Trigonal Ir3Se4 from first principles

Ir3Se4 was derived from Pt3Se4 (R-3m) by replacing Pt by Ir.

Structure relaxed by rev-vdW-DF2 in the program VASP. Relaxed separately: r2SCAN+rVV10 (VASP).

Computing times, on virtual CPUs of a shared Intel Xeon server
Method | k-points | One run
rev-vdW-DF2 (VASP) | 10×10×10 | 1.7 min on 4 CPUs
TM (VASP) | 10×10×10 | 4.3 min on 4 CPUs
r2SCAN+rVV10 (VASP) | 10×10×10 | 3.3 min on 12 CPUs
One run is the wall time to compute the 7-atom cell from scratch, at fixed geometry with those k-points, plus any analysis of its bands, orbitals and charges, which differs between methods.

A machine-learned potential finds that this structure, once disturbed, distorts and gains at least 86 meV per atom. The density of states is a broadened average over interpolated bands, and can be 20% or more from the value at the Fermi level itself.

data_Ir3Se4
_symmetry_space_group_name_H-M 'R-3m'
_symmetry_Int_Tables_number 166
_cell_length_a 3.688
_cell_length_b 3.688
_cell_length_c 35.767
_cell_angle_alpha 90
_cell_angle_beta 90
_cell_angle_gamma 120
loop_
_atom_site_label
_atom_site_fract_x
_atom_site_fract_y
_atom_site_fract_z
Se1 0 0 0.2966
Se2 0 0 0.4439
Ir1 0 0 0
Ir2 0 0 0.1403

Formation energy (eV/atom): rev-vdW-DF2 gives −0.031, r2SCAN+rVV10 gives −0.108
Volume per atom (Å³): rev-vdW-DF2 gives 20.06, r2SCAN+rVV10 gives 19.99
Density of states at E_F (states/eV per atom): rev-vdW-DF2 gives 0.78, r2SCAN+rVV10 gives 0.72

It has no band gap in rev-vdW-DF2, and the states at the Fermi level are mainly Ir d and Se p.